Relaxed structures: YVO4

In YVO4, a fraction x of the V atoms was replaced by Ta. Every composition used one cell of 12 atoms with 2 of these sites, and the atoms and the lattice relaxed.

YVO4 (I41/amd), relaxed in OFR2 (VASP):
{"group": "I4_1/amd", "origin": 2, "cell": {"a": 7.105, "c": 6.256}, "sites": [["O", "16h", 0, 0.0649, 0.7], ["V", "4a", 0, 0.25, 0.875], ["Y", "4b", 0, 0.25, 0.375]]}

Y2TaVO8 (I-4m2), relaxed in PBEsol (VASP):
{"group": "I-4m2", "cell": {"a": 7.173, "c": 6.442}, "sites": [["O", "8i", 0, 0.1926, 0.3098], ["O", "8i", 0, 0.315, 0.9184], ["Ta", "2b", 0, 0, 0.5], ["V", "2d", 0, 0.5, 0.75], ["Y", "2a", 0, 0, 0], ["Y", "2c", 0, 0.5, 0.25]]}

Y2TaVO8 (I-4m2), relaxed in OFR2 (VASP):
{"group": "I-4m2", "cell": {"a": 7.171, "c": 6.45}, "sites": [["O", "8i", 0, 0.1927, 0.3097], ["O", "8i", 0, 0.3149, 0.9186], ["Ta", "2b", 0, 0, 0.5], ["V", "2d", 0, 0.5, 0.75], ["Y", "2a", 0, 0, 0], ["Y", "2c", 0, 0.5, 0.25]]}

YTaO4 (I41/amd), relaxed in r2SCAN (VASP):
{"group": "I4_1/amd", "origin": 2, "cell": {"a": 7.255, "c": 6.683}, "sites": [["O", "16h", 0, 0.0568, 0.6943], ["Ta", "4a", 0, 0.25, 0.875], ["Y", "4b", 0, 0.25, 0.375]]}
